Relaxed structures: Ge3Si5

Biaxial strain was applied to Ge3Si5 in the (001) plane. Positive strain is tensile. The atoms and the rest of the lattice relaxed, so that the only stress is the imposed one.

Ge3Si5 (Amm2), relaxed in PBEsol (VASP):
{"group": "Amm2", "cell": {"a": 3.902, "b": 7.797, "c": 11.008}, "sites": [["Ge", "2a", 0, 0, 0.25], ["Ge", "4e", 0.5, 0.25, 0], ["Si", "2a", 0, 0, 0.75], ["Si", "2b", 0.5, 0, 0.3751], ["Si", "2b", 0.5, 0, 0.8723], ["Si", "4d", 0, 0.2473, 0.6262]]}

Ge3Si5 (Amm2), relaxed in LAK (VASP):
{"group": "Amm2", "cell": {"a": 3.945, "b": 7.887, "c": 11.146}, "sites": [["Ge", "2a", 0, 0, 0.25], ["Ge", "4e", 0.5, 0.2499, 0.5], ["Si", "2a", 0, 0, 0.7499], ["Si", "2b", 0.5, 0, 0.3751], ["Si", "2b", 0.5, 0, 0.8714], ["Si", "4d", 0, 0.2461, 0.6267]]}

Ge3Si5 (Amm2), relaxed in LDA (CP2K):
{"group": "Amm2", "cell": {"a": 3.864, "b": 7.72, "c": 10.901}, "sites": [["Ge", "2a", 0, 0, 0.2501], ["Ge", "4e", 0.5, 0.2499, 0.5], ["Si", "2a", 0, 0, 0.7499], ["Si", "2b", 0.5, 0, 0.3751], ["Si", "2b", 0.5, 0, 0.8726], ["Si", "4d", 0, 0.2476, 0.6261]]}

Ge3Si5 (Amm2), +1.5% biaxial strain in the (001) plane, relaxed in r2SCAN (VASP):
{"group": "Amm2", "cell": {"a": 3.963, "b": 7.919, "c": 10.903}, "sites": [["Ge", "2a", 0, 0, 0.25], ["Ge", "4e", 0.5, 0.2499, 0.5], ["Si", "2a", 0, 0, 0.75], ["Si", "2b", 0.5, 0, 0.375], ["Si", "2b", 0.5, 0, 0.8723], ["Si", "4d", 0, 0.2472, 0.6263]]}

Ge3Si5 (Amm2), +1.5% biaxial strain in the (001) plane, relaxed in PBEsol (VASP):
{"group": "Amm2", "cell": {"a": 3.96, "b": 7.912, "c": 10.88}, "sites": [["Ge", "2a", 0, 0, 0.25], ["Ge", "4e", 0.5, 0.2499, 0.5], ["Si", "2a", 0, 0, 0.75], ["Si", "2b", 0.5, 0, 0.375], ["Si", "2b", 0.5, 0, 0.8723], ["Si", "4d", 0, 0.2472, 0.6263]]}

Ge3Si5 (Amm2), +3% biaxial strain in the (001) plane, relaxed in r2SCAN (VASP):
{"group": "Amm2", "cell": {"a": 4.022, "b": 8.036, "c": 10.783}, "sites": [["Ge", "2a", 0, 0, 0.25], ["Ge", "4e", 0.5, 0.2498, 0.5], ["Si", "2a", 0, 0, 0.75], ["Si", "2b", 0.5, 0, 0.375], ["Si", "2b", 0.5, 0, 0.8723], ["Si", "4d", 0, 0.2472, 0.6263]]}

Ge3Si5 (Amm2), +3% biaxial strain in the (001) plane, relaxed in PBEsol (VASP):
{"group": "Amm2", "cell": {"a": 4.019, "b": 8.029, "c": 10.73}, "sites": [["Ge", "2a", 0, 0, 0.25], ["Ge", "4e", 0.5, 0.2499, 0.5], ["Si", "2a", 0, 0, 0.75], ["Si", "2b", 0.5, 0, 0.375], ["Si", "2b", 0.5, 0, 0.8722], ["Si", "4d", 0, 0.2472, 0.6263]]}

Ge3Si5 (Amm2), +4.5% biaxial strain in the (001) plane, relaxed in r2SCAN (VASP):
{"group": "Amm2", "cell": {"a": 4.081, "b": 8.153, "c": 10.659}, "sites": [["Ge", "2a", 0, 0, 0.2501], ["Ge", "4e", 0.5, 0.2497, 0.5], ["Si", "2a", 0, 0, 0.7499], ["Si", "2b", 0.5, 0, 0.375], ["Si", "2b", 0.5, 0, 0.8722], ["Si", "4d", 0, 0.2471, 0.6264]]}

Ge3Si5 (Amm2), +4.5% biaxial strain in the (001) plane, relaxed in PBEsol (VASP):
{"group": "Amm2", "cell": {"a": 4.077, "b": 8.146, "c": 10.594}, "sites": [["Ge", "2a", 0, 0, 0.25], ["Ge", "4e", 0.5, 0.2499, 0.5], ["Si", "2a", 0, 0, 0.75], ["Si", "2b", 0.5, 0, 0.375], ["Si", "2b", 0.5, 0, 0.8721], ["Si", "4d", 0, 0.2471, 0.6264]]}

Ge3Si5 (Amm2), +4.5% biaxial strain in the (001) plane, relaxed in LAK (VASP):
{"group": "Amm2", "cell": {"a": 4.123, "b": 8.244, "c": 10.822}, "sites": [["Ge", "2a", 0, 0, 0.2497], ["Ge", "4e", 0.5, 0.2491, 0.5], ["Si", "2a", 0, 0, 0.7503], ["Si", "2b", 0.5, 0, 0.3746], ["Si", "2b", 0.5, 0, 0.8718], ["Si", "4d", 0, 0.2455, 0.6268]]}

Ge3Si5 (Amm2), +4.5% biaxial strain in the (001) plane, relaxed in LDA (CP2K):
{"group": "Amm2", "cell": {"a": 4.036, "b": 8.07, "c": 10.507}, "sites": [["Ge", "2a", 0, 0, 0.2501], ["Ge", "4e", 0.5, 0.2498, 0.5], ["Si", "2a", 0, 0, 0.7499], ["Si", "2b", 0.5, 0, 0.3751], ["Si", "2b", 0.5, 0, 0.8724], ["Si", "4d", 0, 0.2475, 0.6263]]}

Ge3Si5 (Amm2), +4.5% biaxial strain in the (001) plane, other dimensions held, relaxed in r2SCAN (VASP):
{"group": "Amm2", "cell": {"a": 4.081, "b": 8.153, "c": 11.023}, "sites": [["Ge", "2a", 0, 0, 0.2502], ["Ge", "4e", 0.5, 0.2497, 0.5], ["Si", "2a", 0, 0, 0.7498], ["Si", "2b", 0.5, 0, 0.3751], ["Si", "2b", 0.5, 0, 0.8722], ["Si", "4d", 0, 0.2471, 0.6263]]}

Ge3Si5 (Amm2), +4.5% biaxial strain in the (001) plane, other dimensions held, relaxed in PBEsol (VASP):
{"group": "Amm2", "cell": {"a": 4.077, "b": 8.146, "c": 11.009}, "sites": [["Ge", "2a", 0, 0, 0.2501], ["Ge", "4e", 0.5, 0.2497, 0.5], ["Si", "2a", 0, 0, 0.7499], ["Si", "2b", 0.5, 0, 0.375], ["Si", "2b", 0.5, 0, 0.8722], ["Si", "4d", 0, 0.2471, 0.6264]]}
